Relaxed structures: Ti5Mo

Films of Ti5Mo with (110) faces were cut to different thicknesses. Each has the bulk's composition, and bare surfaces. The in-plane lattice was held at the bulk's, and all atoms relaxed.

The (110) surface of Ti5Mo (P-1), 5.3 Å film, relaxed in r2SCAN:
12
Lattice="6.9278 0.0115 0 -0.64 5.4416 0 0 0 17.7674" pbc="T T F"
Ti 1.256 1.381 6.862
Ti 1.459 4.198 6.95
Ti 5.684 4.628 7.57
Mo 5.985 1.876 7.726
Ti 3.438 2.504 8.457
Ti 3.152 5.227 8.615
Ti 0.813 3.02 9.153
Ti 1.167 0.302 9.31
Mo 5.547 0.942 10.041
Ti 5.208 3.631 10.198
Ti 2.505 4.05 10.817
Ti 3.349 1.425 10.905

The (110) surface of Ti5Mo (P-1), 5.3 Å film, relaxed in PBEsol:
12
Lattice="6.8532 0.0001 0 -0.642 5.3953 0 0 0 17.7674" pbc="T T F"
Ti 1.288 1.326 6.903
Ti 1.442 4.102 6.959
Ti 5.635 4.566 7.603
Mo 5.945 1.851 7.738
Ti 3.41 2.487 8.416
Ti 3.094 5.189 8.58
Ti 0.815 2.98 9.187
Ti 1.14 0.287 9.352
Mo 5.459 0.923 10.029
Ti 5.126 3.604 10.164
Ti 2.467 4.067 10.809
Ti 3.263 1.448 10.865

The (110) surface of Ti5Mo (P-1), 5.3 Å film, relaxed in r2SCAN+SOC:
12
Lattice="6.9295 0.0104 0 -0.6411 5.4421 0 0 0 17.7674" pbc="T T F"
Ti 1.259 1.38 6.863
Ti 1.461 4.197 6.948
Ti 5.686 4.624 7.571
Mo 5.984 1.872 7.726
Ti 3.438 2.504 8.455
Ti 3.15 5.229 8.616
Ti 0.814 3.019 9.152
Ti 1.167 0.301 9.312
Mo 5.55 0.944 10.041
Ti 5.208 3.633 10.196
Ti 2.503 4.051 10.82
Ti 3.347 1.425 10.904

The (110) surface of Ti5Mo (P-1), 7.9 Å film, relaxed in r2SCAN:
18
Lattice="6.9278 0.0115 0 -0.64 5.4416 0 0 0 20.4032" pbc="T T F"
Ti 1.039 1.485 6.846
Ti 1.467 4.299 6.964
Ti 5.525 4.577 7.526
Mo 5.792 1.87 7.696
Ti 3.369 2.557 8.329
Ti 3.055 5.273 8.746
Ti 0.786 3.106 9.163
Ti 0.996 0.343 9.327
Mo 5.486 0.968 10.202
Ti 5.166 3.688 10.202
Ti 3.048 1.58 11.076
Ti 2.617 4.259 11.24
Ti 0.349 2.092 11.657
Ti 0.035 4.808 12.075
Mo 5.179 0.065 12.707
Ti 4.806 2.8 12.877
Ti 1.936 3.067 13.439
Ti 3.005 0.438 13.558

The (110) surface of Ti5Mo (P-1), 7.9 Å film, relaxed in PBEsol:
18
Lattice="6.8532 0.0001 0 -0.642 5.3953 0 0 0 20.4032" pbc="T T F"
Ti 1.095 1.424 6.905
Ti 1.401 4.207 6.998
Ti 5.483 4.569 7.574
Mo 5.778 1.866 7.744
Ti 3.332 2.552 8.355
Ti 3.014 5.248 8.701
Ti 0.781 3.058 9.224
Ti 1.004 0.33 9.36
Mo 5.425 0.95 10.202
Ti 5.104 3.648 10.202
Ti 2.993 1.57 11.044
Ti 2.574 4.237 11.179
Ti 0.341 2.047 11.702
Ti 0.023 4.744 12.048
Mo 5.072 0.034 12.659
Ti 4.725 2.726 12.829
Ti 1.954 3.089 13.405
Ti 2.901 0.476 13.498

The (110) surface of Ti5Mo (P-1), 7.9 Å film, relaxed in r2SCAN+SOC:
18
Lattice="6.9295 0.0104 0 -0.6411 5.4421 0 0 0 20.4032" pbc="T T F"
Ti 1.047 1.48 6.847
Ti 1.467 4.293 6.962
Ti 5.531 4.575 7.526
Mo 5.802 1.865 7.699
Ti 3.371 2.559 8.324
Ti 3.057 5.275 8.741
Ti 0.789 3.102 9.166
Ti 0.998 0.34 9.329
Mo 5.487 0.967 10.202
Ti 5.166 3.688 10.202
Ti 3.046 1.583 11.074
Ti 2.614 4.263 11.237
Ti 0.346 2.09 11.662
Ti 0.032 4.806 12.079
Mo 5.172 0.068 12.704
Ti 4.802 2.801 12.877
Ti 1.936 3.072 13.441
Ti 2.998 0.443 13.556

The (110) surface of Ti5Mo (P-1), 10.5 Å film, relaxed in r2SCAN:
24
Lattice="6.9278 0.0115 0 -0.64 5.4416 0 0 0 23.039" pbc="T T F"
Ti 1.047 1.467 6.804
Ti 1.468 4.293 6.969
Ti 5.534 4.563 7.499
Mo 5.878 1.857 7.723
Ti 3.393 2.538 8.172
Ti 3.065 5.243 8.757
Ti 0.851 3.071 9.206
Ti 1.005 0.322 9.345
Ti 5.114 3.675 10.148
Mo 5.436 0.975 10.187
Ti 2.969 1.75 10.864
Ti 2.5 4.454 11.302
Ti 0.343 2.029 11.737
Ti -0.126 4.733 12.175
Mo 4.974 0.078 12.852
Ti 4.657 2.82 12.891
Ti 2.478 0.719 13.693
Ti 1.991 3.412 13.833
Ti 6.706 1.251 14.282
Ti 6.378 3.956 14.867
Mo 3.892 4.637 15.316
Ti 4.236 1.931 15.539
Ti 1.375 2.19 16.07
Ti 1.796 5.016 16.235

The (110) surface of Ti5Mo (P-1), 10.5 Å film, relaxed in PBEsol:
24
Lattice="6.8532 0.0001 0 -0.642 5.3953 0 0 0 23.039" pbc="T T F"
Ti 1.051 1.432 6.868
Ti 1.379 4.23 7.033
Ti 5.457 4.563 7.566
Mo 5.804 1.869 7.774
Ti 3.333 2.522 8.244
Ti 3.009 5.211 8.755
Ti 0.821 3.031 9.25
Ti 0.99 0.312 9.372
Mo 5.375 0.96 10.214
Ti 5.045 3.647 10.173
Ti 2.938 1.687 10.891
Ti 2.462 4.359 11.265
Ti 0.339 2.062 11.774
Ti -0.136 4.735 12.148
Mo 4.922 0.066 12.825
Ti 4.61 2.775 12.866
Ti 2.453 0.714 13.667
Ti 1.98 3.39 13.789
Ti 6.645 1.211 14.284
Ti 6.322 3.9 14.795
Mo 3.851 4.553 15.265
Ti 4.197 1.859 15.473
Ti 1.423 2.191 16.006
Ti 1.75 4.99 16.171

The (110) surface of Ti5Mo (P-1), 10.5 Å film, relaxed in r2SCAN+SOC:
24
Lattice="6.9295 0.0104 0 -0.6411 5.4421 0 0 0 23.039" pbc="T T F"
Ti 1.048 1.466 6.806
Ti 1.468 4.291 6.964
Ti 5.537 4.562 7.501
Mo 5.88 1.854 7.724
Ti 3.391 2.537 8.171
Ti 3.064 5.243 8.755
Ti 0.851 3.073 9.207
Ti 1.005 0.322 9.346
Ti 5.114 3.674 10.149
Mo 5.439 0.975 10.186
Ti 2.971 1.749 10.865
Ti 2.499 4.453 11.3
Ti 0.344 2.03 11.739
Ti -0.129 4.734 12.174
Mo 4.974 0.076 12.853
Ti 4.658 2.819 12.89
Ti 2.478 0.719 13.692
Ti 1.991 3.41 13.832
Ti 6.708 1.25 14.284
Ti 6.381 3.956 14.868
Mo 3.892 4.639 15.315
Ti 4.235 1.931 15.538
Ti 1.374 2.192 16.075
Ti 1.795 5.017 16.233
